Relaxed structures: CsCrCl3

In CsCrCl3, the spins of the Cr atoms were started parallel, alternating in sign from one plane of Cr to the next, or absent. The atoms, the lattice and the sizes of the moments relaxed in each state.

CsCrCl3 (P63/mmc), spins ferromagnetic, unstable to distortion according to a learned potential, relaxed in PBE (VASP):
{"group": "P6_3/mmc", "cell": {"a": 7.406, "c": 6.187}, "sites": [["Cl", "6h", 0.154, 0.3079, 0.25], ["Cr", "2a", 0, 0, 0], ["Cs", "2d", "1/3", "2/3", 0.75]]}

CsCrCl3 (P63/mmc), spins alternating (0001) planes, relaxed in PBE (VASP):
{"group": "P6_3/mmc", "cell": {"a": 7.43, "c": 6.095}, "sites": [["Cl", "6h", 0.1544, 0.3088, 0.25], ["Cr", "2a", 0, 0, 0], ["Cs", "2d", "1/3", "2/3", 0.75]]}

CsCrCl3 (P63/mmc), no spin, relaxed in PBE (VASP):
{"group": "P6_3/mmc", "cell": {"a": 7.346, "c": 5.78}, "sites": [["Cl", "6h", 0.149, 0.2981, 0.25], ["Cr", "2a", 0, 0, 0], ["Cs", "2d", "1/3", "2/3", 0.75]]}
